Relaxed structures: RuFeP2

One point defect at a time was put into RuFeP2: P-on-Ru antisite; N interstitial. The perfect cell has 32 atoms. Its lattice was held, and the atoms relaxed.

A neutral P-on-Ru antisite in RuFeP2 (Pmc21), 32-atom cell, spin-polarized, relaxed in PBEsol:
32
Lattice="0 5.9624 5.2959 0 -5.9624 5.2959 6.0902 0 5.2959" pbc="T T T"
P 0.042 1.755 1.637
Fe 0.04 -0.244 2.649
P 1.496 1.037 3.657
P 0.069 -1.795 4.343
P 3.073 -1.786 4.268
Ru 1.665 -3.361 5.289
Fe 3.118 0.234 5.292
Ru 1.38 2.601 5.289
P 1.546 -1.009 6.284
P 4.568 -1.046 6.318
P 1.499 4.954 6.284
P 3.041 -4.202 6.95
P 0.004 1.761 6.95
P 3.003 1.755 6.933
Ru 4.568 3.304 7.788
Ru 4.568 -2.742 7.913
Ru 1.528 -2.644 7.933
Fe 0.123 -0.243 7.944
Fe 3.006 -0.244 7.945
Ru 1.518 3.319 7.933
Fe 2.922 5.719 7.944
P 4.568 -5.013 8.942
P 4.568 0.928 8.955
P 1.549 1.037 8.953
P 2.976 -1.795 9.639
P 6.063 4.176 9.564
P 4.568 -2.99 10.499
Ru 4.568 2.638 10.506
Fe 6.017 -5.729 10.587
Fe 3.07 0.212 10.608
Fe 6.066 0.212 10.608
P 4.568 -0.801 11.788

A neutral P-on-Ru antisite in RuFeP2 (Pmc21), 32-atom cell, spin-polarized, relaxed in r2SCAN (doubtful):
32
Lattice="0 5.9495 5.3308 0 -5.9495 5.3308 6.2132 0 5.3308" pbc="T T T"
P 0.059 1.779 1.653
Fe 0.01 -0.237 2.674
P 1.517 1.039 3.665
P 0.07 -1.809 4.371
Fe 0.004 -5.735 5.33
Ru 1.717 -3.355 5.327
Fe 3.102 0.215 5.33
Ru 1.39 2.595 5.327
Fe 0.013 0.205 5.36
P 1.572 -1.038 6.345
P 1.534 4.912 6.345
P 4.66 -1.015 6.351
P 3.101 -4.181 7.001
P 0.006 1.769 7.001
P 3.047 1.779 6.984
Ru 4.66 3.294 7.803
Ru 4.66 -2.768 7.926
Ru 1.602 -2.637 7.994
Fe 0.124 -0.24 8.009
Fe 3.097 -0.237 8.005
Ru 1.504 3.313 7.994
Fe 2.983 5.709 8.009
P 4.66 -4.997 9.03
P 4.66 0.931 9.019
P 1.59 1.039 8.996
P 3.129 4.146 9.605
P 6.191 4.146 9.605
P 3.037 -1.809 9.702
P 4.66 -2.947 10.527
Ru 4.66 2.638 10.541
Fe 3.094 0.205 10.691
P 4.66 -0.76 11.908

A neutral N interstitial in RuFeP2 (Pmc21), 32-atom cell, spin-polarized, relaxed in PBEsol:
33
Lattice="0 5.9624 5.2959 0 -5.9624 5.2959 6.0902 0 5.2959" pbc="T T T"
P 1.519 1.014 3.547
P 2.999 -1.712 4.275
Ru 1.471 -3.352 5.219
Ru 1.685 2.655 5.213
Fe 2.915 0.226 5.265
P 1.428 -1.012 6.25
P 4.478 -0.94 6.28
P 1.52 5.022 6.28
P 2.989 -4.173 6.919
P 3.008 1.79 6.918
P 6.044 1.796 6.888
Ru 1.423 -2.623 7.867
Ru 4.298 -2.508 7.885
Fe 2.886 -0.178 7.894
Fe 6.044 -0.19 7.916
Ru 4.575 3.34 7.867
Ru 1.7 3.454 7.885
Fe 3.112 5.784 7.894
P 4.479 1.014 8.843
P 4.502 -5.044 9.051
P 1.496 0.919 9.051
P 6.044 -1.834 9.451
P 2.999 -1.712 9.57
P 6.044 4.142 9.585
Ru 4.527 -3.352 10.515
Fe 6.044 0.19 10.52
Ru 4.313 2.655 10.509
Fe 6.044 -5.77 10.607
Fe 3.083 0.226 10.561
N 6.044 1.915 11.142
P 4.57 -1.012 11.546
P 6.044 2.035 12.777
Fe 6.044 -0.153 13.256
